Relaxed structures: ScCr2Ga4

Films of ScCr2Ga4 with (101) faces were cut to different thicknesses. Each has the bulk's composition, and bare surfaces. Indices refer to the conventional cell of the ordered crystal (I4/mmm). The in-plane lattice was held at the bulk's, and all atoms relaxed.

ScCr2Ga4 (I4/mmm), spin-polarized, relaxed in PBEsol:
{"group": "I4/mmm", "cell": {"a": 6.33, "c": 4.994}, "sites": [["Cr", "4d", 0, 0.5, 0.25], ["Ga", "8h", 0.1986, 0.1986, 0.5], ["Sc", "2a", 0, 0, 0]]}

The (101) surface of ScCr2Ga4 (I4/mmm), 3.9 Å film, spin-polarized, relaxed in r2SCAN (doubtful: the cell's symmetry or starting geometry may have kept it from a lower structure):
7
Lattice="5.1677 0.0002 0 -1.2263 5.0201 0 0 0 15.3637" pbc="T T F"
Ga 0.208 1.499 6.443
Ga 2.535 4.462 6.443
Cr -0.13 4.159 6.845
Sc 2.715 1.926 7.682
Cr -0.834 4.712 8.518
Ga 0.054 2.353 8.92
Ga 1.668 4.41 8.92

The (101) surface of ScCr2Ga4 (I4/mmm), 3.9 Å film, spin-polarized, relaxed in PBEsol:
7
Lattice="5.1254 0 0 -1.2165 4.979 0 0 0 15.3637" pbc="T T F"
Ga 0.191 1.513 6.432
Ga 2.484 4.435 6.432
Cr -0.119 4.117 6.857
Sc 2.692 1.91 7.682
Cr -0.838 4.682 8.507
Ga 0.069 2.307 8.931
Ga 1.684 4.365 8.931

The (101) surface of ScCr2Ga4 (I4/mmm), 7.8 Å film, spin-polarized, relaxed in r2SCAN (doubtful):
14
Lattice="5.1677 0.0002 0 -1.2263 5.0201 0 0 0 19.2844" pbc="T T F"
Ga 0.209 1.408 6.275
Ga 2.624 4.483 6.275
Cr 0.094 3.983 6.588
Sc 2.696 1.941 7.424
Cr -1.012 4.852 8.589
Ga -0.072 2.452 8.81
Ga 1.542 4.508 8.81
Ga 1.434 1.27 10.474
Ga 3.048 3.326 10.474
Cr 3.989 0.926 10.695
Sc 0.28 3.837 11.86
Cr 2.882 1.794 12.696
Ga 0.353 1.295 13.01
Ga 2.767 4.37 13.01

The (101) surface of ScCr2Ga4 (I4/mmm), 7.8 Å film, spin-polarized, relaxed in PBEsol (doubtful):
14
Lattice="5.1254 0 0 -1.2165 4.979 0 0 0 19.2844" pbc="T T F"
Ga 0.159 1.499 6.356
Ga 2.491 4.469 6.356
Cr -0.052 4.064 6.83
Sc 2.621 1.966 7.527
Cr -1.025 4.829 8.56
Ga -0.109 2.434 8.842
Ga 1.518 4.507 8.842
Ga 1.434 1.223 10.443
Ga 3.061 3.296 10.443
Cr 3.977 0.901 10.724
Sc 0.331 3.764 11.757
Cr 3.004 1.666 12.454
Ga 0.461 1.261 12.929
Ga 2.793 4.232 12.929

The (101) surface of ScCr2Ga4 (I4/mmm), 11.8 Å film, spin-polarized, relaxed in r2SCAN (doubtful):
21
Lattice="5.1677 0.0002 0 -1.2263 5.0201 0 0 0 23.2052" pbc="T T F"
Ga 0.183 1.425 6.237
Ga 2.601 4.504 6.237
Cr 0.073 4 6.431
Sc 2.678 1.955 7.347
Cr -1.062 4.891 8.534
Ga -0.049 2.465 8.694
Ga 1.535 4.483 8.694
Ga 1.575 1.243 10.293
Ga 3.107 3.195 10.293
Cr 4.209 0.753 10.621
Sc 0.262 3.852 11.603
Cr 2.709 1.931 12.584
Ga 0.175 1.44 12.912
Ga 2.584 4.508 12.912
Ga 1.799 0.219 14.512
Ga 4.156 3.221 14.512
Cr 1.586 2.812 14.672
Sc 4.24 0.729 15.858
Cr 0.451 3.703 16.774
Ga 1.567 1.259 16.968
Ga 3.091 3.199 16.968

The (101) surface of ScCr2Ga4 (I4/mmm), 11.8 Å film, spin-polarized, relaxed in PBEsol (doubtful):
21
Lattice="5.1254 0 0 -1.2165 4.979 0 0 0 23.2052" pbc="T T F"
Ga 0.146 1.511 6.344
Ga 2.476 4.479 6.344
Cr -0.087 4.092 6.81
Sc 2.613 1.973 7.499
Cr -1.047 4.846 8.585
Ga -0.125 2.448 8.816
Ga 1.502 4.519 8.816
Ga 1.444 1.272 10.383
Ga 3.017 3.274 10.383
Cr 3.997 0.886 10.725
Sc 0.26 3.82 11.603
Cr 2.864 1.775 12.481
Ga 0.291 1.39 12.823
Ga 2.628 4.366 12.823
Ga 1.86 0.214 14.39
Ga 4.143 3.121 14.39
Cr 1.566 2.795 14.62
Sc 4.248 0.689 15.706
Cr 0.606 3.548 16.395
Ga 1.59 1.15 16.861
Ga 3.169 3.162 16.861
